Relaxed structures: Sc6TeS4

In Sc6TeS4, every S atom was replaced by O or Se. Each began in the structure of Sc6TeS4, and the atoms and the lattice relaxed within its symmetry.

Sc6TeS4 (C2/m), relaxed in r2SCAN+rVV10:
{"group": "C2/m", "cell": {"a": 6.291, "b": 11.515, "c": 6.335, "beta": 108.79}, "sites": [["S", "4g", 0, 0.3367, 0], ["S", "4h", 0, 0.1553, 0.5], ["Sc", "4i", 0.2084, 0.5, 0.2873], ["Sc", "8j", 0.2434, 0.3136, 0.739], ["Te", "2a", 0, 0, 0]]}

Sc6TeS4 (C2/m), relaxed in HSE06:
{"group": "C2/m", "cell": {"a": 6.261, "b": 11.598, "c": 6.299, "beta": 108.87}, "sites": [["S", "4g", 0, 0.3376, 0], ["S", "4h", 0, 0.1539, 0.5], ["Sc", "4i", 0.1991, 0.5, 0.2958], ["Sc", "8j", 0.2429, 0.3127, 0.7387], ["Te", "2a", 0, 0, 0]]}

Sc6TeS4 (C2/m), relaxed in HISS:
{"group": "C2/m", "cell": {"a": 6.242, "b": 11.662, "c": 6.273, "beta": 108.93}, "sites": [["S", "4g", 0, 0.3377, 0], ["S", "4h", 0, 0.1535, 0.5], ["Sc", "4i", 0.1891, 0.5, 0.3054], ["Sc", "8j", 0.2411, 0.3132, 0.738], ["Te", "2a", 0, 0, 0]]}

Sc6TeO4 (C2/m), unstable to distortion according to a learned potential, relaxed in PBEsol:
{"group": "C2/m", "cell": {"a": 5.549, "b": 10.567, "c": 5.603, "beta": 108.06}, "sites": [["O", "4g", 0, 0.3325, 0], ["O", "4h", 0, 0.1554, 0.5], ["Sc", "4i", 0.1981, 0.5, 0.3126], ["Sc", "8j", 0.2393, 0.2971, 0.74], ["Te", "2a", 0, 0, 0]]}

Sc6TeO4 (C2/m), unstable to distortion according to a learned potential, relaxed in r2SCAN+rVV10:
{"group": "C2/m", "cell": {"a": 5.579, "b": 10.628, "c": 5.634, "beta": 107.62}, "sites": [["O", "4g", 0, 0.3306, 0], ["O", "4h", 0, 0.1558, 0.5], ["Sc", "4i", 0.1963, 0.5, 0.3164], ["Sc", "8j", 0.2357, 0.298, 0.7384], ["Te", "2a", 0, 0, 0]]}

Sc6TeO4 (C2/m), unstable to distortion according to a learned potential, relaxed in HSE06:
{"group": "C2/m", "cell": {"a": 5.577, "b": 10.706, "c": 5.632, "beta": 107.03}, "sites": [["O", "4g", 0, 0.3262, 0], ["O", "4h", 0, 0.1573, 0.5], ["Sc", "4i", 0.1985, 0.5, 0.3253], ["Sc", "8j", 0.2324, 0.2983, 0.739], ["Te", "2a", 0, 0, 0]]}

Sc6TeO4 (C2/m), unstable to distortion according to a learned potential, relaxed in HISS:
{"group": "C2/m", "cell": {"a": 5.563, "b": 10.703, "c": 5.624, "beta": 106.68}, "sites": [["O", "4g", 0, 0.3242, 0], ["O", "4h", 0, 0.1574, 0.5], ["Sc", "4i", 0.1984, 0.5, 0.3282], ["Sc", "8j", 0.2306, 0.2989, 0.7383], ["Te", "2a", 0, 0, 0]]}

Sc6TeSe4 (C2/m), relaxed in PBEsol:
{"group": "C2/m", "cell": {"a": 6.506, "b": 11.683, "c": 6.537, "beta": 108.97}, "sites": [["Sc", "4i", 0.2167, 0.5, 0.2747], ["Sc", "8j", 0.2423, 0.3202, 0.7389], ["Se", "4g", 0, 0.3345, 0], ["Se", "4h", 0, 0.1564, 0.5], ["Te", "2a", 0, 0, 0]]}

Sc6TeSe4 (C2/m), relaxed in r2SCAN+rVV10:
{"group": "C2/m", "cell": {"a": 6.522, "b": 11.904, "c": 6.545, "beta": 109.21}, "sites": [["Sc", "4i", 0.1905, 0.5, 0.3017], ["Sc", "8j", 0.2403, 0.3207, 0.7378], ["Se", "4g", 0, 0.3364, 0], ["Se", "4h", 0, 0.1545, 0.5], ["Te", "2a", 0, 0, 0]]}

Sc6TeSe4 (C2/m), relaxed in HSE06:
{"group": "C2/m", "cell": {"a": 6.487, "b": 12.1, "c": 6.496, "beta": 110.02}, "sites": [["Sc", "4i", 0.1667, 0.5, 0.3267], ["Sc", "8j", 0.242, 0.3183, 0.7405], ["Se", "4g", 0, 0.3402, 0], ["Se", "4h", 0, 0.1521, 0.5], ["Te", "2a", 0, 0, 0]]}

Sc6TeSe4 (C2/m), relaxed in HISS:
{"group": "C2/m", "cell": {"a": 6.487, "b": 12.088, "c": 6.496, "beta": 110.14}, "sites": [["Sc", "4i", 0.1629, 0.5, 0.3313], ["Sc", "8j", 0.2415, 0.3185, 0.7405], ["Se", "4g", 0, 0.3402, 0], ["Se", "4h", 0, 0.1521, 0.5], ["Te", "2a", 0, 0, 0]]}

Sc6TeSe4 (C2/m), held on the lattice of Sc6TeS4, relaxed in r2SCAN:
{"group": "C2/m", "cell": {"a": 6.313, "b": 11.546, "c": 6.357, "beta": 108.78}, "sites": [["Sc", "4i", 0.1847, 0.5, 0.3041], ["Sc", "8j", 0.2399, 0.321, 0.7374], ["Se", "4g", 0, 0.3367, 0], ["Se", "4h", 0, 0.153, 0.5], ["Te", "2a", 0, 0, 0]]}

Sc6TeSe4 (C2/m), held on the lattice of Sc6TeS4, relaxed in PBEsol:
{"group": "C2/m", "cell": {"a": 6.246, "b": 11.39, "c": 6.293, "beta": 108.81}, "sites": [["Sc", "4i", 0.1976, 0.5, 0.2888], ["Sc", "8j", 0.2399, 0.3214, 0.7371], ["Se", "4g", 0, 0.3348, 0], ["Se", "4h", 0, 0.1537, 0.5], ["Te", "2a", 0, 0, 0]]}

Sc6TeSe4 (C2/m), held on the lattice of Sc6TeS4, relaxed in r2SCAN+rVV10:
{"group": "C2/m", "cell": {"a": 6.29, "b": 11.515, "c": 6.335, "beta": 108.79}, "sites": [["Sc", "4i", 0.1843, 0.5, 0.3041], ["Sc", "8j", 0.24, 0.321, 0.7374], ["Se", "4g", 0, 0.3368, 0], ["Se", "4h", 0, 0.1529, 0.5], ["Te", "2a", 0, 0, 0]]}

Sc6TeSe4 (C2/m), held on the lattice of Sc6TeS4, relaxed in HSE06:
{"group": "C2/m", "cell": {"a": 6.262, "b": 11.598, "c": 6.297, "beta": 108.86}, "sites": [["Sc", "4i", 0.1698, 0.5, 0.3199], ["Sc", "8j", 0.2419, 0.3184, 0.7398], ["Se", "4g", 0, 0.3402, 0], ["Se", "4h", 0, 0.1509, 0.5], ["Te", "2a", 0, 0, 0]]}

Sc6TeSe4 (C2/m), held on the lattice of Sc6TeS4, relaxed in HISS:
{"group": "C2/m", "cell": {"a": 6.244, "b": 11.656, "c": 6.271, "beta": 108.91}, "sites": [["Sc", "4i", 0.1659, 0.5, 0.325], ["Sc", "8j", 0.2418, 0.3182, 0.7401], ["Se", "4g", 0, 0.3408, 0], ["Se", "4h", 0, 0.1507, 0.5], ["Te", "2a", 0, 0, 0]]}
